Magnetic moments of Fe3Co3B4O12 (R3)

The starting structure is that of Cd3Zn3B4O12 (R3), with Zn replaced by Fe, and Cd replaced by Co.

Method
VASP relaxed the atoms and the lattice in PBE+U, with PBE PAW potentials (B, O, Fe_pv, Co), a 520 eV cutoff, Gaussian smearing of 0.05 eV, U = 5.3 eV on Fe d, U = 3.32 eV on Co d and 4×4×4 k-points along the computed cell's own vectors. r2SCAN was run once at that geometry, with no U, from the same starting spins. The spins are collinear and spin–orbit coupling is left out, so no moment has an orbital part. An atom's moment is the part within a sphere round it, so the atoms' moments needn't add up to the cell's. In a test, such moments on V to Ni lay typically 0.2 to 0.4 μB from measured ordered moments. In a test, a search of spin orders like the one below ended with antiparallel spins for three in four known antiferromagnets, and with parallel ones for seven in eight ferromagnets.

Computing times, on virtual CPUs of a shared Intel Xeon server
Method | k-points | Work | Runs | Total CPU time
PBE+U (VASP) | 4×4×4 | 1 cell of 22 atoms, relaxed | 7 | 9.5 h
r2SCAN (VASP) | 4×4×4 | 1 cell of 22 atoms, fixed geometry | 1 | 36 min
A total includes any relaxation, mostly from another method's geometry, and further runs for band edges, spin states, other properties or references, whose cells and meshes can differ.

The PBE+U formation energy is against the pure elements, each relaxed by the same method but with no U on Fe or Co. It includes the fitted corrections of Wang et al. (2021) that the Materials Project uses: −0.687 eV for each O, −2.256 eV for each Fe and −1.638 eV for each Co. In a test on known compounds, such values lay typically 0.05 eV per atom from measured enthalpies, and over 0.18 in one case of ten. It doesn't show whether the crystal is stable against other compounds.

Structure
The crystal is trigonal (R3). Its 22-atom cell in JSON:
{"lattice_angstrom": [[4.1454, 2.3933, 4.2298], [-4.1454, 2.3933, 4.2298], [0.0, -4.7867, 4.2298]], "species": ["B", "B", "B", "B", "O", "O", "O", "O", "O", "O", "O", "O", "O", "O", "O", "O", "Fe", "Fe", "Fe", "Co", "Co", "Co"], "fractional": [[0.9048, 0.9048, 0.9048], [0.3996, 0.3996, 0.3996], [0.6458, 0.6458, 0.6458], [0.1398, 0.1398, 0.1398], [0.8213, 0.0987, 0.798], [0.798, 0.8213, 0.0987], [0.0987, 0.798, 0.8213], [0.3093, 0.3029, 0.5958], [0.5958, 0.3093, 0.3029], [0.3029, 0.5958, 0.3093], [0.8381, 0.5539, 0.5432], [0.5432, 0.8381, 0.5539], [0.5539, 0.5432, 0.8381], [0.3323, 0.0372, 0.0476], [0.0476, 0.3323, 0.0372], [0.0372, 0.0476, 0.3323], [0.509, 0.2283, 0.8297], [0.8297, 0.509, 0.2283], [0.2283, 0.8297, 0.509], [0.0079, 0.3317, 0.7277], [0.7277, 0.0079, 0.3317], [0.3317, 0.7277, 0.0079]]}

Spin moments in μB, in the same order of atoms:
PBE+U: 0.00 0.00 0.00 0.00 −0.02 −0.02 −0.02 −0.02 −0.02 −0.02 −0.02 −0.02 −0.02 −0.01 −0.01 −0.01 3.73 3.73 3.73 −2.71 −2.71 −2.71
r2SCAN: 0.00 0.00 0.00 0.00 −0.01 −0.01 −0.01 0.00 0.00 0.00 −0.01 −0.01 −0.01 0.00 0.00 0.00 3.60 3.60 3.60 −2.65 −2.65 −2.65

Results
Property | Method and value
Net spin moment of the 22-atom cell | PBE+U gives 3.00 μB, r2SCAN gives 2.99 μB
Formation energy | PBE+U gives −2.061 eV/atom
Volume | PBE+U gives 11.44 Å³ per atom

In PBE+U the state given has antiparallel spins that don't cancel, and a gap at the computed k-points. Its spins started with sizes of 5 μB on Fe and 4 μB on Co. The crystal was first relaxed from a start with parallel spins, and two other patterns of signs were then tried at that geometry. The lower lay 19 meV per atom of Co or Fe below the first state, so it was relaxed in its turn and is the one given. The first had parallel spins, with a net moment of 21.00 μB for this cell. An order that wasn't tried may lie lower. The relaxation kept the symmetry of the atoms and their starting spins. Any distortions of under 0.02 Å were then averaged out.